Relaxed structures: Ru8GeSi7

One point defect at a time was put into Ru8GeSi7: Si vacancy (site 3 of 5); Si vacancy (site 4 of 5); Si vacancy (site 5 of 5). The perfect cell has 32 atoms. Its lattice was held, and the atoms relaxed.

A neutral Si vacancy (site 3 of 5) in Ru8GeSi7 (P4/mmm), 32-atom cell, relaxed in r2SCAN:
{"group": "I4/mmm", "cell": {"a": 5.845, "c": 23.44}, "sites": [["Ge", "4c", 0, 0.5, 0], ["Ru", "16m", 0.2466, 0.2466, 0.435], ["Ru", "16m", 0.2498, 0.2498, 0.1881], ["Si", "2b", 0, 0, 0.5], ["Si", "4d", 0, 0.5, 0.25], ["Si", "4e", 0, 0, 0.1213], ["Si", "4e", 0, 0, 0.2498], ["Si", "4e", 0, 0, 0.3778], ["Si", "8g", 0, 0.5, 0.1248]]}

A neutral Si vacancy (site 3 of 5) in Ru8GeSi7 (P4/mmm), 32-atom cell, relaxed in PBEsol:
{"group": "I4/mmm", "cell": {"a": 5.838, "c": 23.42}, "sites": [["Ge", "4c", 0, 0.5, 0], ["Ru", "16m", 0.247, 0.247, 0.4352], ["Ru", "16m", 0.2497, 0.2497, 0.188], ["Si", "2b", 0, 0, 0.5], ["Si", "4d", 0, 0.5, 0.25], ["Si", "4e", 0, 0, 0.1213], ["Si", "4e", 0, 0, 0.2499], ["Si", "4e", 0, 0, 0.3777], ["Si", "8g", 0, 0.5, 0.1248]]}

A neutral Si vacancy (site 4 of 5) in Ru8GeSi7 (P4/mmm), 32-atom cell, relaxed in r2SCAN:
{"group": "I4mm", "cell": {"a": 5.845, "c": 23.44}, "sites": [["Ge", "2a", 0, 0, 0.0048], ["Ge", "2a", 0, 0, 0.5026], ["Ru", "8c", 0.2468, 0.2468, 0.5633], ["Ru", "8c", 0.2473, 0.2473, 0.6886], ["Ru", "8c", 0.2494, 0.2494, 0.936], ["Ru", "8c", 0.2498, 0.2498, 0.312], ["Si", "2a", 0, 0, 0.2457], ["Si", "2a", 0, 0, 0.3739], ["Si", "2a", 0, 0, 0.6259], ["Si", "2a", 0, 0, 0.746], ["Si", "2a", 0, 0, 0.8743], ["Si", "4b", 0, 0.5, 0.002], ["Si", "4b", 0, 0.5, 0.1256], ["Si", "4b", 0, 0.5, 0.2486], ["Si", "4b", 0, 0.5, 0.3745]]}

A neutral Si vacancy (site 4 of 5) in Ru8GeSi7 (P4/mmm), 32-atom cell, relaxed in PBEsol:
{"group": "I4mm", "cell": {"a": 5.838, "c": 23.42}, "sites": [["Ge", "2a", 0, 0, 0.0046], ["Ge", "2a", 0, 0, 0.5025], ["Ru", "8c", 0.2473, 0.2473, 0.5635], ["Ru", "8c", 0.2477, 0.2477, 0.6884], ["Ru", "8c", 0.2494, 0.2494, 0.9361], ["Ru", "8c", 0.2497, 0.2497, 0.312], ["Si", "2a", 0, 0, 0.2456], ["Si", "2a", 0, 0, 0.374], ["Si", "2a", 0, 0, 0.6259], ["Si", "2a", 0, 0, 0.7462], ["Si", "2a", 0, 0, 0.8742], ["Si", "4b", 0, 0.5, 0.0018], ["Si", "4b", 0, 0.5, 0.1256], ["Si", "4b", 0, 0.5, 0.2487], ["Si", "4b", 0, 0.5, 0.3745]]}

A neutral Si vacancy (site 5 of 5) in Ru8GeSi7 (P4/mmm), 32-atom cell, relaxed in r2SCAN:
{"group": "I4/mmm", "cell": {"a": 5.845, "c": 23.44}, "sites": [["Ge", "4e", 0, 0, 0.2499], ["Ru", "16m", 0.2471, 0.2471, 0.4374], ["Ru", "16m", 0.2498, 0.2498, 0.1859], ["Si", "2b", 0, 0, 0.5], ["Si", "4c", 0, 0.5, 0], ["Si", "4d", 0, 0.5, 0.25], ["Si", "4e", 0, 0, 0.1198], ["Si", "4e", 0, 0, 0.3799], ["Si", "8g", 0, 0.5, 0.1229]]}

A neutral Si vacancy (site 5 of 5) in Ru8GeSi7 (P4/mmm), 32-atom cell, relaxed in PBEsol:
{"group": "I4/mmm", "cell": {"a": 5.838, "c": 23.42}, "sites": [["Ge", "4e", 0, 0, 0.2499], ["Ru", "16m", 0.2474, 0.2474, 0.4375], ["Ru", "16m", 0.2497, 0.2497, 0.186], ["Si", "2b", 0, 0, 0.5], ["Si", "4c", 0, 0.5, 0], ["Si", "4d", 0, 0.5, 0.25], ["Si", "4e", 0, 0, 0.1198], ["Si", "4e", 0, 0, 0.3796], ["Si", "8g", 0, 0.5, 0.123]]}
